Crystal record: HfZrN2 (C2)

The starting structure is that of HfN (Fm-3m), with 1/2 of the Hf replaced by Zr in one ordered arrangement.

How was it computed?
The geometry is from r2SCAN (VASP, 520 eV cutoff) under symmetry constraints. Values from the machine-learned potential SevenNet-l3i5 follow a separate relaxation.

Computing times, on virtual CPUs of a shared server
Method | k-points | One run
r2SCAN (VASP) | 7×7×6 | not given
r2SCAN (GPAW) | 7×7×6 | 25 min on 8 CPUs
LAK (VASP) | 7×7×6 | not given
SevenNet-l3i5 | n/a | under 1 s on 1 CPU
One run is the wall time to compute the 12-atom cell from scratch, at fixed geometry with those k-points, plus any analysis of its bands, orbitals and charges, which differs between methods.

The density of states is a broadened average over interpolated bands, and can be 20% or more from the value at the Fermi level itself. The k-mesh alone can make changes of about 3% in the density of states, so its trend here is hardly resolved.

Where are the atoms?
data_HfZrN2
_symmetry_space_group_name_H-M 'C2'
_symmetry_Int_Tables_number 5
_cell_length_a 5.569
_cell_length_b 9.671
_cell_length_c 5.569
_cell_angle_alpha 90
_cell_angle_beta 109.46
_cell_angle_gamma 90
loop_
_atom_site_label
_atom_site_fract_x
_atom_site_fract_y
_atom_site_fract_z
N1 0.2446 0.007 0.754
N2 0.2446 0.8298 0.245
N3 0.2454 0.1633 0.2459
Zr1 0 0.4974 0.5
Zr2 0 0.335 0
Zr3 0 0.8344 0.5
Hf1 0 0.9986 0
Hf2 0 0.6669 0
Hf3 0 0.1676 0.5

What is known of its stability?
At 0 K, SevenNet-l3i5 finds no imaginary vibration at the zone centre. In r2SCAN another ordering, of space group C2/m, lies 6 meV/atom lower.

What does the calculation predict?
Method | Formation energy (eV/atom) | Volume per atom (Å³) | Bulk modulus (GPa) | Density of states within 0.4 eV of E_F (states/eV per atom)
r2SCAN | −1.996 | 11.78 | n/a | 0.30
SevenNet-l3i5 | −1.762 | 11.95 | 253 | n/a

It has no band gap in r2SCAN, and the states at the Fermi level are mainly Zr d and Hf d.